Relaxed structures: MoCr

Films of MoCr with (010) faces were cut to different thicknesses. Each has the bulk's composition, and bare surfaces. Indices refer to the conventional cell of the ordered crystal (Cmmm). On the cubic axes of the simpler crystal in which Cr and Mo aren't told apart, (010) is of the type {110}. The in-plane lattice was held at the bulk's, and all atoms relaxed.

MoCr (Cmmm), relaxed in PBEsol (GPAW):
{"group": "Cmmm", "cell": {"a": 3.006, "b": 4.27, "c": 4.172}, "sites": [["Cr", "2a", 0, 0, 0], ["Mo", "2c", 0, 0.5, 0.5]]}

The (010) surface of MoCr (Cmmm), 6.4 Å film, spin-polarized, relaxed in PBEsol (GPAW) (doubtful):
6
Lattice="4.1716 0 0 0 3.0063 0 0 0 17.2723" pbc="T T F"
Mo 2.086 0 6.472
Cr 0 1.503 6.693
Cr 0 0 8.636
Mo 2.086 1.503 8.636
Cr 0 1.503 10.58
Mo 2.086 0 10.801

The (010) surface of MoCr (Cmmm), 8.5 Å film, relaxed in PBEsol (GPAW):
8
Lattice="4.1716 0 0 0 3.0063 0 0 0 19.4085" pbc="T T F"
Mo 2.086 0 6.455
Cr 0 1.503 6.728
Cr 0 0 8.603
Mo 2.086 1.503 8.631
Mo 2.086 0 10.778
Cr 0 1.503 10.805
Cr 0 0 12.681
Mo 2.086 1.503 12.954

The (010) surface of MoCr (Cmmm), 10.7 Å film, relaxed in PBEsol (GPAW):
10
Lattice="4.1716 0 0 0 3.0063 0 0 0 21.5446" pbc="T T F"
Mo 2.086 0 6.474
Cr 0 1.503 6.742
Cr 0 0 8.623
Mo 2.086 1.503 8.626
Mo 2.086 0 10.772
Cr 0 1.503 10.772
Cr 0 0 12.922
Mo 2.086 1.503 12.919
Cr 0 1.503 14.803
Mo 2.086 0 15.071

The (010) surface of MoCr (Cmmm), 12.8 Å film, relaxed in PBEsol (GPAW):
12
Lattice="4.1716 0 0 0 3.0063 0 0 0 23.6808" pbc="T T F"
Mo 2.086 0 6.456
Cr 0 1.503 6.739
Cr 0 0 8.604
Mo 2.086 1.503 8.623
Mo 2.086 0 10.76
Cr 0 1.503 10.792
Cr 0 0 12.889
Mo 2.086 1.503 12.92
Mo 2.086 0 15.057
Cr 0 1.503 15.077
Cr 0 0 16.942
Mo 2.086 1.503 17.225
